Computed properties of YSc4Pd5 (P4/mmm)

The starting structure is a calculated one from the Alexandria database (agm003640240).

How was it computed?
Our DFT code relaxed the cell in r2SCAN, with our DFT code's soft PAW datasets, plane waves to 500 eV, Gaussian smearing of 0.1 eV. That geometry also served for the hybrid HSE06 (our DFT code). A copy was also relaxed with PBEsol (our DFT code) and the machine-learned potential PET-OMAD-S.

Computing times, on virtual CPUs of a shared AMD EPYC server
Method | k-points | One run
r2SCAN (our DFT code) | 10×10×2 | 64 s on 1 CPU
r2SCAN (VASP) | 10×10×2 | not given
PBEsol (our DFT code) | 10×10×2 | 38 s on 1 CPU
r2SCAN (our DFT code, second run) | 10×10×2 | 53 s on 1 CPU
HSE06 (our DFT code) | 10×10×2 | 45 s on 8 CPUs
HISS (our DFT code) | 10×10×2 | 64 s on 8 CPUs
PET-OMAD-S | n/a | under 1 s on 1 CPU
One run is the wall time to compute the 10-atom cell from scratch, at fixed geometry with those k-points, plus any analysis of its bands, orbitals and charges, which differs between methods.

HSE06 tends to make a metal's bands too wide and its moments too large, so a GGA is often nearer to measurement. The density of states is a broadened average over interpolated bands, and can be 20% or more from the value at the Fermi level itself.

Where are the atoms?
The crystal is tetragonal, P4/mmm (No. 123), with a = 3.350 Å, c = 16.533 Å. Its sites are Sc 2g (0, 0, 0.2093), 2g (0, 0, 0.4034); Y 1a (0, 0, 0); Pd 1d (1/2, 1/2, 1/2), 2h (1/2, 1/2, 0.1185), 2h (1/2, 1/2, 0.3092).

What does the calculation predict?
Property | r2SCAN | HSE06 | PBEsol | PET-OMAD-S
Formation energy (eV/atom) | −0.917 | n/a | −0.879 | −0.891
Volume per atom (Å³) | 18.56 | n/a | 18.07 | 18.04
Bulk modulus (GPa) | n/a | n/a | 118 | 108
Density of states at E_F (states/eV per atom) | 0.54 | 0.43 | 0.61 | n/a
Highest phonon at Γ (cm⁻¹) | n/a | n/a | 291 | 264

It has no band gap in r2SCAN. It has none in HSE06 or HISS either.

What is known of its stability?
At 0 K, PBEsol finds no imaginary vibration at the zone centre.